Relaxed structures: V6AlSn

In V6AlSn, every Sn atom was replaced by Zn or Ge. Each began in the structure of V6AlSn, and the atoms and the lattice relaxed within its symmetry.

V6AlSn (Amm2), relaxed in PBEsol (our DFT code):
{"group": "Amm2", "cell": {"a": 4.304, "b": 5.905, "c": 8.916}, "sites": [["Al", "2a", 0, 0, 0.517], ["Sn", "2b", 0.5, 0, 0.2213], ["V", "2a", 0, 0, 0.9999], ["V", "2b", 0.5, 0, 0.738], ["V", "4d", 0, 0.2267, 0.7663], ["V", "4e", 0.5, 0.2457, 0.9742]]}

V6AlSn (Amm2), relaxed in LDA (VASP):
{"group": "Amm2", "cell": {"a": 4.259, "b": 5.888, "c": 8.833}, "sites": [["Al", "2a", 0, 0, 0.5147], ["Sn", "2b", 0.5, 0, 0.2239], ["V", "2a", 0, 0, 0.9998], ["V", "2b", 0.5, 0, 0.738], ["V", "4d", 0, 0.2243, 0.7652], ["V", "4e", 0.5, 0.2425, 0.9752]]}

V6AlSn (Amm2), relaxed in TM (VASP):
{"group": "Amm2", "cell": {"a": 4.341, "b": 5.917, "c": 8.951}, "sites": [["Al", "2a", 0, 0, 0.5149], ["Sn", "2b", 0.5, 0, 0.2237], ["V", "2a", 0, 0, 0.0015], ["V", "2b", 0.5, 0, 0.736], ["V", "4d", 0, 0.2292, 0.7635], ["V", "4e", 0.5, 0.2466, 0.9771]]}

V6AlZn (Amm2), relaxed in PBEsol (our DFT code):
{"group": "Amm2", "cell": {"a": 4.283, "b": 5.67, "c": 8.722}, "sites": [["Al", "2a", 0, 0, 0.5266], ["V", "2a", 0, 0, 0.9993], ["V", "2b", 0.5, 0, 0.7365], ["V", "4d", 0, 0.2444, 0.2667], ["V", "4e", 0.5, 0.2466, 0.4735], ["Zn", "2b", 0.5, 0, 0.2144]]}

V6AlGe (Amm2), relaxed in PBEsol (our DFT code):
{"group": "Amm2", "cell": {"a": 4.267, "b": 5.688, "c": 8.741}, "sites": [["Al", "2a", 0, 0, 0.5241], ["Ge", "2b", 0.5, 0, 0.2157], ["V", "2a", 0, 0, 0.0015], ["V", "2b", 0.5, 0, 0.7377], ["V", "4d", 0, 0.25, 0.2646], ["V", "4e", 0.5, 0.2481, 0.4745]]}

V6AlGe (Amm2), relaxed in LDA (VASP):
{"group": "Amm2", "cell": {"a": 4.236, "b": 5.646, "c": 8.671}, "sites": [["Al", "2a", 0, 0, 0.5232], ["Ge", "2b", 0.5, 0, 0.2165], ["V", "2a", 0, 0, 0.0014], ["V", "2b", 0.5, 0, 0.7379], ["V", "4d", 0, 0.2485, 0.7644], ["V", "4e", 0.5, 0.2489, 0.4747]]}

V6AlZn (Amm2), held on the lattice of V6AlSn, relaxed in r2SCAN (our DFT code):
{"group": "Amm2", "cell": {"a": 4.33, "b": 5.934, "c": 8.987}, "sites": [["Al", "2a", 0, 0, 0.5233], ["V", "2a", 0, 0, 0.9986], ["V", "2b", 0.5, 0, 0.7362], ["V", "4d", 0, 0.2475, 0.7658], ["V", "4e", 0.5, 0.2464, 0.975], ["Zn", "2b", 0.5, 0, 0.2176]]}

V6AlZn (Amm2), held on the lattice of V6AlSn, relaxed in PBEsol (our DFT code):
{"group": "Amm2", "cell": {"a": 4.304, "b": 5.905, "c": 8.916}, "sites": [["Al", "2a", 0, 0, 0.523], ["V", "2a", 0, 0, 0.9979], ["V", "2b", 0.5, 0, 0.7369], ["V", "4d", 0, 0.2468, 0.7663], ["V", "4e", 0.5, 0.2455, 0.9744], ["Zn", "2b", 0.5, 0, 0.2179]]}
